Relaxed structures: VSe2

Shear strain was applied to VSe2 between [1-100] and [11-20]. The strain is the decrease of the right angle between them, in hundredths of a radian. Only the atoms relaxed in the strained cells.

VSe2 (P-3m1), spin-polarized, relaxed in LDA (VASP) (doubtful):
{"group": "P-3m1", "cell": {"a": 3.259, "c": 5.953}, "sites": [["Se", "2d", "1/3", "2/3", 0.262], ["V", "1a", 0, 0, 0]]}

VSe2 (P-3m1), +1.5% shear strain between [1-100] and [11-20], spin-polarized, relaxed in r2SCAN+D3(BJ) (our DFT code):
{"group": "P-1", "cell": {"a": 3.379, "b": 3.401, "c": 6.08, "alpha": 90.0, "beta": 90.0, "gamma": 119.35}, "sites": [["Se", "2i", 0.3332, 0.6667, 0.7482], ["V", "1a", 0, 0, 0]]}

VSe2 (P-3m1), +1.5% shear strain between [1-100] and [11-20], spin-polarized, relaxed in rVV10 (our DFT code):
{"group": "P-1", "cell": {"a": 3.393, "b": 3.415, "c": 6.178, "alpha": 90.0, "beta": 90.0, "gamma": 119.35}, "sites": [["Se", "2i", 0.3334, 0.6653, 0.7461], ["V", "1a", 0, 0, 0]]}

VSe2 (P-3m1), +1.5% shear strain between [1-100] and [11-20], spin-polarized, relaxed in LDA (CP2K) (doubtful):
{"group": "P-1", "cell": {"a": 3.246, "b": 3.268, "c": 6.01, "alpha": 90.0, "beta": 90.0, "gamma": 119.35}, "sites": [["Se", "2i", 0.3334, 0.6649, 0.7412], ["V", "1a", 0, 0, 0]]}

VSe2 (P-3m1), +3% shear strain between [1-100] and [11-20], spin-polarized, relaxed in r2SCAN+D3(BJ) (our DFT code):
{"group": "P-1", "cell": {"a": 3.357, "b": 3.402, "c": 6.08, "alpha": 90.0, "beta": 90.0, "gamma": 118.71}, "sites": [["Se", "2i", 0.3328, 0.6655, 0.7481], ["V", "1a", 0, 0, 0]]}

VSe2 (P-3m1), +3% shear strain between [1-100] and [11-20], spin-polarized, relaxed in rVV10 (our DFT code):
{"group": "P-1", "cell": {"a": 3.371, "b": 3.416, "c": 6.178, "alpha": 90.0, "beta": 90.0, "gamma": 118.71}, "sites": [["Se", "2i", 0.3334, 0.664, 0.7461], ["V", "1a", 0, 0, 0]]}

VSe2 (P-3m1), +3% shear strain between [1-100] and [11-20], spin-polarized, relaxed in HSE06+D3(BJ) (our DFT code) (doubtful: the cells may be in different spin or electronic states, so their differences needn't come from the stated change):
{"group": "P-1", "cell": {"a": 3.321, "b": 3.365, "c": 5.809, "alpha": 90.0, "beta": 90.0, "gamma": 118.71}, "sites": [["Se", "2i", 0.3292, 0.6675, 0.7369], ["V", "1a", 0, 0, 0]]}

VSe2 (P-3m1), +3% shear strain between [1-100] and [11-20], spin-polarized, relaxed in LDA (CP2K) (doubtful):
{"group": "P-1", "cell": {"a": 3.225, "b": 3.268, "c": 6.01, "alpha": 90.0, "beta": 90.0, "gamma": 118.71}, "sites": [["Se", "2i", 0.3335, 0.6632, 0.7412], ["V", "1a", 0, 0, 0]]}

VSe2 (P-3m1), +4.5% shear strain between [1-100] and [11-20], spin-polarized, relaxed in r2SCAN+D3(BJ) (our DFT code):
{"group": "P-1", "cell": {"a": 3.335, "b": 3.402, "c": 6.08, "alpha": 90.0, "beta": 90.0, "gamma": 118.05}, "sites": [["Se", "2i", 0.3325, 0.6643, 0.7481], ["V", "1a", 0, 0, 0]]}

VSe2 (P-3m1), +4.5% shear strain between [1-100] and [11-20], spin-polarized, relaxed in rVV10 (our DFT code):
{"group": "P-1", "cell": {"a": 3.349, "b": 3.416, "c": 6.178, "alpha": 90.0, "beta": 90.0, "gamma": 118.05}, "sites": [["Se", "2i", 0.3336, 0.6627, 0.746], ["V", "1a", 0, 0, 0]]}

VSe2 (P-3m1), +4.5% shear strain between [1-100] and [11-20], spin-polarized, relaxed in LDA (VASP) (doubtful):
{"group": "P-1", "cell": {"a": 3.196, "b": 3.26, "c": 5.953, "alpha": 90.0, "beta": 90.0, "gamma": 118.05}, "sites": [["Se", "2i", 0.3336, 0.6614, 0.7379], ["V", "1a", 0, 0, 0]]}

VSe2 (P-3m1), +4.5% shear strain between [1-100] and [11-20], spin-polarized, relaxed in BEEF-vdW (VASP):
{"group": "P-1", "cell": {"a": 3.324, "b": 3.39, "c": 6.552, "alpha": 90.0, "beta": 90.0, "gamma": 118.05}, "sites": [["Se", "2i", 0.3336, 0.6622, 0.7607], ["V", "1a", 0, 0, 0]]}

VSe2 (P-3m1), +4.5% shear strain between [1-100] and [11-20], spin-polarized, relaxed in r2SCAN+rVV10 (our DFT code):
{"group": "P-1", "cell": {"a": 3.342, "b": 3.409, "c": 6.122, "alpha": 90.0, "beta": 90.0, "gamma": 118.05}, "sites": [["Se", "2i", 0.3324, 0.6644, 0.7496], ["V", "1a", 0, 0, 0]]}

VSe2 (P-3m1), +4.5% shear strain between [1-100] and [11-20], spin-polarized, relaxed in HSE06+D3(BJ) (our DFT code) (doubtful: the cells may be in different spin or electronic states, so their differences needn't come from the stated change):
{"group": "P-1", "cell": {"a": 3.299, "b": 3.365, "c": 5.809, "alpha": 90.0, "beta": 90.0, "gamma": 118.05}, "sites": [["Se", "2i", 0.3292, 0.6658, 0.7369], ["V", "1a", 0, 0, 0]]}
